Relaxed structures: Co2PtNi

A uniaxial stress strained Co2PtNi along [001]. Positive strain is tensile. Indices refer to the conventional cell of the ordered crystal (Cmmm). On the tetragonal axes of the simpler crystal in which Ni and Pt aren't told apart, [001] is of the type <100>. The atoms and the rest of the lattice relaxed, so that the only stress is the imposed one.

Co2PtNi (Cmmm), -0.75% uniaxial strain along [001], spin-polarized, relaxed in PBEsol (VASP):
{"group": "Cmmm", "cell": {"a": 5.048, "b": 7.256, "c": 2.561}, "sites": [["Co", "4f", 0.25, 0.25, 0.5], ["Ni", "2b", 0, 0.5, 0], ["Pt", "2a", 0, 0, 0]]}

Co2PtNi (Cmmm), -1.5% uniaxial strain along [001], spin-polarized, relaxed in PBEsol (VASP):
{"group": "Cmmm", "cell": {"a": 5.05, "b": 7.281, "c": 2.542}, "sites": [["Co", "4f", 0.25, 0.25, 0.5], ["Ni", "2b", 0, 0.5, 0], ["Pt", "2a", 0, 0, 0]]}

Co2PtNi (Cmmm), -2.25% uniaxial strain along [001], spin-polarized, relaxed in PBEsol (VASP):
{"group": "Cmmm", "cell": {"a": 5.051, "b": 7.306, "c": 2.523}, "sites": [["Co", "4f", 0.25, 0.25, 0.5], ["Ni", "2b", 0, 0.5, 0], ["Pt", "2a", 0, 0, 0]]}

Co2PtNi (Cmmm), -2.25% uniaxial strain along [001], other dimensions held, spin-polarized, relaxed in PBEsol (VASP):
{"group": "Cmmm", "cell": {"a": 5.047, "b": 7.23, "c": 2.523}, "sites": [["Co", "4f", 0.25, 0.25, 0.5], ["Ni", "2b", 0, 0.5, 0], ["Pt", "2a", 0, 0, 0]]}
